Relaxed structures: Pd5Ni4

The amount of Cu in Pd5Ni4 was varied, by putting it in place of one Ni atom in cells of 27, 18 and 9 atoms. In each cell the atoms and the lattice relaxed.

Cu substituting for Ni in Pd5Ni4 (Immm), 8.33% Cu, spin-polarized, relaxed in PBEsol:
27
Lattice="4.0123 4.0036 5.4221 4.0123 -4.0036 -5.4221 -4.0123 4.003 -5.4217" pbc="T T T"
Pd 0 -0.001 -7.389
Cu 0 2.623 -7.228
Pd 4.012 -1.36 -5.416
Pd -1.341 1.356 -5.42
Pd 1.341 1.356 -5.42
Pd 4.012 1.354 -5.415
Pd 4.012 4 -5.419
Ni 2.663 -2.623 -3.61
Ni 0 2.619 -3.607
Ni 2.673 2.615 -3.6
Ni 5.351 2.615 -3.6
Pd 0 0.003 -3.464
Pd 2.671 -0.002 -3.46
Pd 5.353 -0.002 -3.46
Pd -1.337 4.004 -1.96
Pd 1.337 4.004 -1.96
Ni -1.337 1.387 -1.82
Ni 1.337 1.387 -1.82
Ni 4.012 1.391 -1.824
Ni -1.322 6.617 -1.821
Ni 1.322 6.617 -1.821
Pd 2.672 0.004 0.001
Pd 5.352 0.004 0.001
Pd 2.676 2.649 -0.002
Pd 5.349 2.649 -0.002
Ni 1.35 1.38 1.812
Ni 4.012 1.389 1.818

Cu substituting for Ni in Pd5Ni4 (Immm), 12.5% Cu, spin-polarized, relaxed in PBEsol:
18
Lattice="5.3504 -0.0006 0.0025 1.3356 -4.0086 -5.421 1.3347 4.0043 -5.418" pbc="T T T"
Pd 2.667 0 -10.828
Pd 2.671 -0.003 -7.385
Pd 5.348 -0.002 -7.375
Ni 2.669 -2.618 -7.244
Ni 5.35 -2.621 -7.24
Cu 2.67 2.622 -7.223
Ni 5.347 2.613 -7.234
Pd 1.336 -1.36 -5.415
Pd 4.011 -1.358 -5.424
Pd 4.013 1.354 -5.417
Pd 6.682 1.352 -5.407
Ni 2.69 -2.629 -3.611
Ni 5.334 -2.624 -3.605
Ni 2.676 2.619 -3.601
Ni 5.344 2.617 -3.596
Pd 2.678 -0.001 -3.462
Pd 5.345 -0.005 -3.457
Pd 2.679 0.002 -0.005

Cu substituting for Ni in Pd5Ni4 (Immm), 25% Cu, spin-polarized, relaxed in PBEsol:
9
Lattice="2.6794 0 0 -1.3397 4.019 5.4206 1.3397 -4.0132 5.4163" pbc="T T T"
Pd 0 0.003 3.452
Ni 2.679 -2.614 3.593
Cu 0 2.628 3.619
Pd 1.34 -4.006 5.421
Pd 1.34 -1.354 5.419
Pd 1.34 1.357 5.433
Ni 2.679 -2.634 7.212
Ni 0 2.63 7.235
Pd 2.679 0.002 7.379
